Ge2SnPbC2 (Pmm2)

This crystal was built from GeSiC (I41md; itself made from Si by substitution) by replacing Si by Sn, then making a 2 + 2 superlattice of Sn and Pb (001) planes.

We optimised the atoms and lattice with plane-wave PBEsol in our DFT code, keeping the symmetry. For comparison we relaxed it with the hybrid HSE06 (our DFT code) and the machine-learned potential MACE-MPA-0.

Computing times, on virtual CPUs of a shared Intel Xeon server
Method | k-points | One run
PBEsol (our DFT code) | 9×9×2 | 2.8 min on 1 CPU
r2SCAN (VASP) | 9×9×2 | not given
HSE06 (our DFT code) | 9×9×2 | 1.9 min on 8 CPUs
MACE-MPA-0 | n/a | under 1 s on 1 CPU
One run is the wall time to compute the 12-atom cell from scratch, at fixed geometry with those k-points, plus any analysis of its bands, orbitals and charges, which differs between methods.

The cell's proportions changed by 23% as it relaxed. A machine-learned potential finds that this structure, once disturbed, distorts and gains at least 30 meV per atom. The formation energy's elemental references include diamond-cubic C. HSE06 tends to make a metal's bands too wide and its moments too large, so a GGA is often nearer to measurement. The density of states is a broadened average over interpolated bands, and can be 20% or more from the value at the Fermi level itself.

Orthorhombic, Pmm2 (No. 25), with a = 3.391 Å, b = 3.416 Å, c = 20.189 Å
C 1b (0, 1/2, 0.3128), 1c (1/2, 0, 0.8304), 1a (0, 0, 0.0504), 1d (1/2, 1/2, 0.6083)
Pb 1c (1/2, 0, 0.1335), 1a (0, 0, 0.3957)
Sn 1b (0, 1/2, 0.6722), 1d (1/2, 1/2, 0.8981)
Ge 1d (1/2, 1/2, 0.2669), 1a (0, 0, 0.7774), 1b (0, 1/2, 0.0041), 1c (1/2, 0, 0.5501)

Formation energy (eV/atom): PBEsol gives 0.826, HSE06 gives 0.910, MACE-MPA-0 gives 0.712
Volume per atom (Å³): PBEsol gives 19.49, HSE06 gives 20.04, MACE-MPA-0 gives 19.40
Density of states within 0.4 eV of E_F (states/eV per atom): PBEsol gives 0.31, HSE06 gives 0.23

It has no band gap in PBEsol. It has none in HSE06 either. With 13×13×3 k-points in place of 9×9×2, PBEsol gives a density of states within 0.4 eV of E_F of 0.34 states/eV per atom.

At 0 K, MACE-MPA-0 finds it unstable, with imaginary vibration in a supercell of 48 atoms (down to 119i cm⁻¹). In PBEsol it is unstable against its elements.